Monoclinic Y2Au2SO3 from first principles

Y2Au2SO3 was built from LaCuO2 (R-3m) by replacing La by Y, then replacing Cu by Au, then replacing 25% of the O by S in an ordered pattern.

The geometry is from PBEsol (our DFT code, 420 eV cutoff) under symmetry constraints. Single-point runs followed with the hybrid HSE06 (our DFT code) and the hybrid HISS+SOC (our DFT code).

Computing times, on virtual CPUs of a shared Intel Xeon server
Method | k-points | One run
PBEsol (our DFT code) | 7×4×4 | 75 s on 1 CPU
r2SCAN (our DFT code) | 7×4×4 | 62 s on 1 CPU
OFR2 (VASP) | 7×4×4 | not given
HSE06 (our DFT code) | 4×2×2 | 76 s on 1 CPU
HISS+SOC (our DFT code) | 4×2×2 | 5.1 min on 2 CPUs
One run is the wall time to compute the 8-atom cell from scratch, at fixed geometry with those k-points, plus any analysis of its bands, orbitals and charges, which differs between methods.

The cell's proportions changed by 24% as it relaxed. A machine-learned potential finds that this structure, once disturbed, distorts and gains at least 36 meV per atom. The formation energy's elemental references include the S8 molecule. HISS is a doubly range-separated hybrid on PBE, with exact exchange only at middle range.

Band gap (eV): PBEsol gives 1.97, HSE06 gives 3.11, HISS+SOC gives 3.46
Formation energy (eV/atom): PBEsol gives −1.945
Volume per atom (Å³): PBEsol gives 17.46
Mean static permittivity: PBEsol gives 15.6

In PBEsol the gap is indirect; the valence edge is mainly S p and Au d. The machine-learned potential SevenNet-0 disagrees on the volume per atom, giving 19.19 Å³. PBEsol in the program GPAW has no result, as its relaxation didn't settle in 14 steps.

At 0 K, PBEsol finds no imaginary vibration at the zone centre, though r2SCAN in our DFT code finds a vibration that is very soft or unstable.

data_Y2Au2SO3
_symmetry_space_group_name_H-M 'Pm'
_symmetry_Int_Tables_number 6
_cell_length_a 6.243
_cell_length_b 3.706
_cell_length_c 6.675
_cell_angle_alpha 90
_cell_angle_beta 115.27
_cell_angle_gamma 90
loop_
_atom_site_label
_atom_site_fract_x
_atom_site_fract_y
_atom_site_fract_z
S1 0.7509 0.5 0.7661
O1 0.2821 0 0.8517
O2 0.2209 0.5 0.1371
O3 0.7696 0 0.1967
Au1 0.4077 0.5 0.4712
Au2 0.0369 0 0.5205
Y1 0.0262 0 0.0393
Y2 0.5057 0.5 0.0173